Crystal record: Ni3Te4 (R-3m)

This crystal was derived from Pt3Se4 (R-3m) by replacing Pt by Ni, then replacing Se by Te.

How was it computed?
VASP relaxed the cell in r2SCAN+rVV10, with PBE PAW potentials (Ni, Te), a 450 eV cutoff, Gaussian smearing of 0.1 eV. A copy was also relaxed with rev-vdW-DF2 (VASP) and vdW-DF2 (VASP).

Computing times, on virtual CPUs of a shared Intel Xeon server
Method | k-points | One run
r2SCAN+rVV10 (VASP) | 11×11×11 | not given
rev-vdW-DF2 (VASP) | 11×11×11 | not given
vdW-DF2 (VASP) | 11×11×11 | not given
PBEsol+DMFT (w2dynamics) | 10×10×10 | 19 min on 8 CPUs
One run is the wall time to compute the 7-atom cell from scratch, at fixed geometry with those k-points, plus any analysis of its bands, orbitals and charges, which differs between methods. DMFT's k-points and times are for primitive cells, which can have fewer atoms, and one run covers its bands and all the iterations of its loop.

The properties listed below are for a state with no moment on Ni. vdW-DF2 is the second nonlocal van der Waals functional, made for molecules. The density of states is a broadened average over interpolated bands, and can be 20% or more from the value at the Fermi level itself.

Where are the atoms?
The crystal is trigonal (R-3m). Its primitive cell in JSON:
{"lattice_angstrom": [[-1.9137, 3.3146, 0.0], [1.9137, 3.3146, 0.0], [-1.9137, -1.1049, -11.5665]], "species": ["Te", "Te", "Te", "Te", "Ni", "Ni", "Ni"], "fractional": [[0.2958, 0.4084, 0.1125], [0.7042, 0.5916, 0.8875], [0.4513, 0.0975, 0.6462], [0.5487, 0.9025, 0.3538], [0.0, 0.0, 0.0], [0.151, 0.698, 0.547], [0.849, 0.302, 0.453]]}

What does the calculation predict?
Property | Method and value
Formation energy (eV/atom) | r2SCAN+rVV10 gives −0.193, rev-vdW-DF2 gives −0.191, vdW-DF2 gives −0.103
Volume per atom (Å³) | r2SCAN+rVV10 gives 20.96, rev-vdW-DF2 gives 21.00, vdW-DF2 gives 24.77
Density of states at E_F (states/eV per atom) | r2SCAN+rVV10 gives 0.47, rev-vdW-DF2 gives 0.53, vdW-DF2 gives 0.64

It has no band gap in r2SCAN+rVV10, and the states at the Fermi level are mainly Ni d and Te p. Dynamical mean-field theory (PBEsol+DMFT in w2dynamics; U = 8.5 eV and J = 0.93 eV on Ni d; a static U of 2 eV on Te p) describes the paramagnet at 600 K. Such results depend on U and J, and some true Mott insulators stay metals. The paramagnet is a Fermi liquid. It has a mass enhancement of 1.2 and no large unscreened d moment.